Relaxed structures: CeNiCd

In CeNiCd, every Cd atom was replaced by Mg, Al or Hg. Each began in the structure of CeNiCd, and the atoms and the lattice relaxed within its symmetry.

CeNiCd (P-62m), relaxed in r2SCAN (our DFT code):
{"group": "P-62m", "cell": {"a": 7.383, "c": 3.879}, "sites": [["Cd", "3g", 0, 0.2443, 0.5], ["Ce", "3f", 0, 0.5857, 0], ["Ni", "1a", 0, 0, 0], ["Ni", "2d", "1/3", "2/3", 0.5]]}

CeNiCd (P-62m), relaxed in PBEsol (our DFT code):
{"group": "P-62m", "cell": {"a": 7.27, "c": 3.877}, "sites": [["Cd", "3g", 0, 0.2453, 0.5], ["Ce", "3f", 0, 0.5867, 0], ["Ni", "1a", 0, 0, 0], ["Ni", "2d", "1/3", "2/3", 0.5]]}

CeNiCd (P-62m), relaxed in SG4 (VASP):
{"group": "P-62m", "cell": {"a": 7.277, "c": 3.881}, "sites": [["Cd", "3g", 0, 0.2457, 0.5], ["Ce", "3f", 0, 0.5868, 0], ["Ni", "1a", 0, 0, 0], ["Ni", "2d", "1/3", "2/3", 0.5]]}

CeNiCd (P-62m), relaxed in r2SCAN+rVV10 (our DFT code):
{"group": "P-62m", "cell": {"a": 7.337, "c": 3.862}, "sites": [["Cd", "3g", 0, 0.2445, 0.5], ["Ce", "3f", 0, 0.5858, 0], ["Ni", "1a", 0, 0, 0], ["Ni", "2d", "1/3", "2/3", 0.5]]}

CeNiCd (P-62m), relaxed in HSE06 (our DFT code):
{"group": "P-62m", "cell": {"a": 7.384, "c": 3.83}, "sites": [["Cd", "3g", 0, 0.2466, 0.5], ["Ce", "3f", 0, 0.5857, 0], ["Ni", "1a", 0, 0, 0], ["Ni", "2d", "1/3", "2/3", 0.5]]}

CeNiMg (P-62m), relaxed in PBEsol (our DFT code):
{"group": "P-62m", "cell": {"a": 7.279, "c": 3.853}, "sites": [["Ce", "3f", 0, 0.5806, 0], ["Mg", "3g", 0, 0.2383, 0.5], ["Ni", "1a", 0, 0, 0], ["Ni", "2d", "1/3", "2/3", 0.5]]}

CeNiMg (P-62m), relaxed in SG4 (VASP):
{"group": "P-62m", "cell": {"a": 7.284, "c": 3.854}, "sites": [["Ce", "3f", 0, 0.5807, 0], ["Mg", "3g", 0, 0.2385, 0.5], ["Ni", "1a", 0, 0, 0], ["Ni", "2d", "1/3", "2/3", 0.5]]}

CeNiMg (P-62m), relaxed in r2SCAN+rVV10 (our DFT code):
{"group": "P-62m", "cell": {"a": 7.382, "c": 3.805}, "sites": [["Ce", "3f", 0, 0.5779, 0], ["Mg", "3g", 0, 0.236, 0.5], ["Ni", "1a", 0, 0, 0], ["Ni", "2d", "1/3", "2/3", 0.5]]}

CeNiMg (P-62m), relaxed in HSE06 (our DFT code):
{"group": "P-62m", "cell": {"a": 7.495, "c": 3.665}, "sites": [["Ce", "3f", 0, 0.5759, 0], ["Mg", "3g", 0, 0.2372, 0.5], ["Ni", "1a", 0, 0, 0], ["Ni", "2d", "1/3", "2/3", 0.5]]}

CeNiAl (P-62m), relaxed in r2SCAN (our DFT code):
{"group": "P-62m", "cell": {"a": 6.865, "c": 4.023}, "sites": [["Al", "3g", 0, 0.2303, 0.5], ["Ce", "3f", 0, 0.5748, 0], ["Ni", "1a", 0, 0, 0], ["Ni", "2d", "1/3", "2/3", 0.5]]}

CeNiAl (P-62m), relaxed in PBEsol (our DFT code):
{"group": "P-62m", "cell": {"a": 6.782, "c": 4.018}, "sites": [["Al", "3g", 0, 0.233, 0.5], ["Ce", "3f", 0, 0.5758, 0], ["Ni", "1a", 0, 0, 0], ["Ni", "2d", "1/3", "2/3", 0.5]]}

CeNiAl (P-62m), relaxed in SG4 (VASP):
{"group": "P-62m", "cell": {"a": 6.776, "c": 4.022}, "sites": [["Al", "3g", 0, 0.2331, 0.5], ["Ce", "3f", 0, 0.5758, 0], ["Ni", "1a", 0, 0, 0], ["Ni", "2d", "1/3", "2/3", 0.5]]}

CeNiAl (P-62m), relaxed in r2SCAN+rVV10 (our DFT code):
{"group": "P-62m", "cell": {"a": 6.827, "c": 4.019}, "sites": [["Al", "3g", 0, 0.2307, 0.5], ["Ce", "3f", 0, 0.5746, 0], ["Ni", "1a", 0, 0, 0], ["Ni", "2d", "1/3", "2/3", 0.5]]}

CeNiAl (P-62m), relaxed in HSE06 (our DFT code):
{"group": "P-62m", "cell": {"a": 6.905, "c": 3.925}, "sites": [["Al", "3g", 0, 0.2317, 0.5], ["Ce", "3f", 0, 0.5758, 0], ["Ni", "1a", 0, 0, 0], ["Ni", "2d", "1/3", "2/3", 0.5]]}

CeNiHg (P-62m), relaxed in PBEsol (our DFT code):
{"group": "P-62m", "cell": {"a": 7.337, "c": 3.805}, "sites": [["Ce", "3f", 0, 0.5932, 0], ["Hg", "3g", 0, 0.2548, 0.5], ["Ni", "1a", 0, 0, 0], ["Ni", "2d", "1/3", "2/3", 0.5]]}

CeNiHg (P-62m), relaxed in SG4 (VASP):
{"group": "P-62m", "cell": {"a": 7.338, "c": 3.806}, "sites": [["Ce", "3f", 0, 0.5933, 0], ["Hg", "3g", 0, 0.2549, 0.5], ["Ni", "1a", 0, 0, 0], ["Ni", "2d", "1/3", "2/3", 0.5]]}

CeNiHg (P-62m), relaxed in r2SCAN+rVV10 (our DFT code):
{"group": "P-62m", "cell": {"a": 7.387, "c": 3.801}, "sites": [["Ce", "3f", 0, 0.5929, 0], ["Hg", "3g", 0, 0.2546, 0.5], ["Ni", "1a", 0, 0, 0], ["Ni", "2d", "1/3", "2/3", 0.5]]}

CeNiHg (P-62m), relaxed in HSE06 (our DFT code):
{"group": "P-62m", "cell": {"a": 7.401, "c": 3.787}, "sites": [["Ce", "3f", 0, 0.5927, 0], ["Hg", "3g", 0, 0.2564, 0.5], ["Ni", "1a", 0, 0, 0], ["Ni", "2d", "1/3", "2/3", 0.5]]}

CeNiAl (P-62m), held on the lattice of CeNiCd, relaxed in r2SCAN (our DFT code):
{"group": "P-62m", "cell": {"a": 7.383, "c": 3.879}, "sites": [["Al", "3g", 0, 0.2255, 0.5], ["Ce", "3f", 0, 0.5757, 0], ["Ni", "1a", 0, 0, 0], ["Ni", "2d", "1/3", "2/3", 0.5]]}

CeNiAl (P-62m), held on the lattice of CeNiCd, relaxed in PBEsol (our DFT code):
{"group": "P-62m", "cell": {"a": 7.27, "c": 3.877}, "sites": [["Al", "3g", 0, 0.2299, 0.5], ["Ce", "3f", 0, 0.5777, 0], ["Ni", "1a", 0, 0, 0], ["Ni", "2d", "1/3", "2/3", 0.5]]}

CeNiAl (P-62m), held on the lattice of CeNiCd, relaxed in SG4 (VASP):
{"group": "P-62m", "cell": {"a": 7.277, "c": 3.881}, "sites": [["Al", "3g", 0, 0.2304, 0.5], ["Ce", "3f", 0, 0.5781, 0], ["Ni", "1a", 0, 0, 0], ["Ni", "2d", "1/3", "2/3", 0.5]]}

CeNiAl (P-62m), held on the lattice of CeNiCd, relaxed in r2SCAN+rVV10 (our DFT code):
{"group": "P-62m", "cell": {"a": 7.337, "c": 3.862}, "sites": [["Al", "3g", 0, 0.2264, 0.5], ["Ce", "3f", 0, 0.5758, 0], ["Ni", "1a", 0, 0, 0], ["Ni", "2d", "1/3", "2/3", 0.5]]}

CeNiAl (P-62m), held on the lattice of CeNiCd, relaxed in HSE06 (our DFT code):
{"group": "P-62m", "cell": {"a": 7.384, "c": 3.829}, "sites": [["Al", "3g", 0, 0.2298, 0.5], ["Ce", "3f", 0, 0.5762, 0], ["Ni", "1a", 0, 0, 0], ["Ni", "2d", "1/3", "2/3", 0.5]]}
